Orthorhombic Al4Se4TeS from first principles

This crystal was derived from Ga2Se2Te (I41md) by making a 2 + 2 superlattice of Te and S (001) planes, then replacing Ga by Al.

The geometry is from HSE06 (VASP, 450 eV cutoff) under symmetry constraints. Single-point runs followed with G0W0@r2SCAN (VASP).

Computing times, on virtual CPUs of a shared Intel Xeon server
Method | k-points | One run
HSE06 (VASP) | 2×2×2 | 7.4 min on 16 CPUs
r2SCAN (VASP) | 3×3×2 | 4.2 min on 2 CPUs
MVS (VASP) | 3×3×2 | 7.8 min on 1 CPU
M06-2X (VASP) | 2×2×1 | 7.8 min on 2 CPUs
G0W0@r2SCAN (VASP) | 2×2×2 | 17 min on 16 CPUs
One run is the wall time to compute the 20-atom cell from scratch, at fixed geometry with those k-points, plus any analysis of its bands, orbitals and charges, which differs between methods. Semilocal runs correct the energies, forces and stresses of HSE06 (VASP) for a coarse k-mesh, and a single run's time leaves them out.

The G0W0@r2SCAN k-mesh misses a band edge, which was reached by a step of 0.15 eV along the r2SCAN bands. Spin-orbit coupling is left out of the properties listed below, though the crystal holds Te. The formation energy's elemental references include the S8 molecule. The HSE06 k-mesh is coarse, which can put its gap about 0.05 eV off.

The crystal is orthorhombic (Pmm2). Its primitive cell in extended XYZ format, in Å:
20
Lattice="0 -7.1261 0 -7.1312 0 0 0 0 -11.0559" pbc="T T T"
Al -3.566 -1.902 -5.523
Al 0 -5.532 -0.051
Al -1.676 -3.563 -8.326
Al -5.147 0 -2.776
Al -3.566 -5.224 -5.523
Al 0 -1.594 -0.051
Al -5.455 -3.563 -8.326
Al -1.984 0 -2.776
Se 0 -5.327 -8.705
Se -3.566 -1.816 -3.111
Se -1.793 -3.563 -5.919
Se -5.321 0 -0.367
Se 0 -1.799 -8.705
Se -3.566 -5.31 -3.111
Se -5.338 -3.563 -5.919
Se -1.81 0 -0.367
S -3.566 -3.563 -9.484
S -3.566 0 -6.666
Te 0 0 -4.376
Te 0 -3.563 -1.666

Method | Band gap (eV) | Formation energy (eV/atom) | Volume per atom (Å³)
HSE06 | 3.30 | −0.952 | 28.09
G0W0@r2SCAN | 3.83 | n/a | n/a

In HSE06 the gap is indirect. M06-2X typically makes a semiconductor's gap 2.3 eV too wide. The hybrid M06-2X in the program VASP disagrees on the band gap, giving 5.46 eV. PBEsol in the program GPAW disagrees on the band gap, giving 2.27 eV.

At 0 K, the machine-learned potential PET-OMat-S+D3(BJ) finds no imaginary vibration in a supercell of 80 atoms.